Crystal record: WTi2VO8 (Cmm2)

The starting structure is that of VO2 (P4_2/mnm), with 1/2 of the V replaced by Ti and 1/4 of the V replaced by W in one ordered arrangement.

Method
r2SCAN: meta-GGA DFT (VASP), gave the structure
PBEsol: plane-wave DFT (VASP), relaxed for itself
WC: plane-wave DFT with the Wu-Cohen GGA (Quantum ESPRESSO), at the r2SCAN geometry

Computing times, on virtual CPUs of a shared Intel Xeon server
Method | k-points | One run
r2SCAN (VASP) | 7×7×6 | not given
PBEsol (VASP) | 7×7×6 | not given
WC (Quantum ESPRESSO) | 7×7×6 | 2.8 min on 16 CPUs
r2SCAN+rVV10 (VASP) | 7×7×6 | not given
One run is the wall time to compute the 12-atom cell from scratch, at fixed geometry with those k-points, plus any analysis of its bands, orbitals and charges, which differs between methods.

r2SCAN tends to overstate a metal's moments. r2SCAN often misses the gap of magnetic compounds like this one. The density of states is a broadened average over interpolated bands, and can be 20% or more from the value at the Fermi level itself. The spins were started parallel, and another order may lie lower.

Structure
data_WTi2VO8
_symmetry_space_group_name_H-M 'Cmm2'
_symmetry_Int_Tables_number 35
_cell_length_a 6.524
_cell_length_b 6.609
_cell_length_c 5.939
_cell_angle_alpha 90
_cell_angle_beta 90
_cell_angle_gamma 90
loop_
_atom_site_label
_atom_site_fract_x
_atom_site_fract_y
_atom_site_fract_z
O1 0 0.3014 0.9941
O2 0.204 0 0.7527
O3 0 0.3025 0.5033
O4 0.2012 0 0.2427
Ti1 0 0 0.0139
Ti2 0 0.5 0.2526
V1 0 0 0.4989
W1 0 0.5 0.7487

Properties
Formation energy (eV/atom): r2SCAN gives −2.888, PBEsol gives −2.687
Spin moment per atom (μB): r2SCAN gives 0.25, PBEsol gives 0.20, WC gives 0.21
Volume per atom (Å³): r2SCAN gives 10.67, PBEsol gives 10.48
Density of states within 0.4 eV of E_F (states/eV per atom): r2SCAN gives 0.31, PBEsol gives 0.46, WC gives 0.46

It has no band gap in r2SCAN, and the states at the Fermi level are mainly V d and Ti d.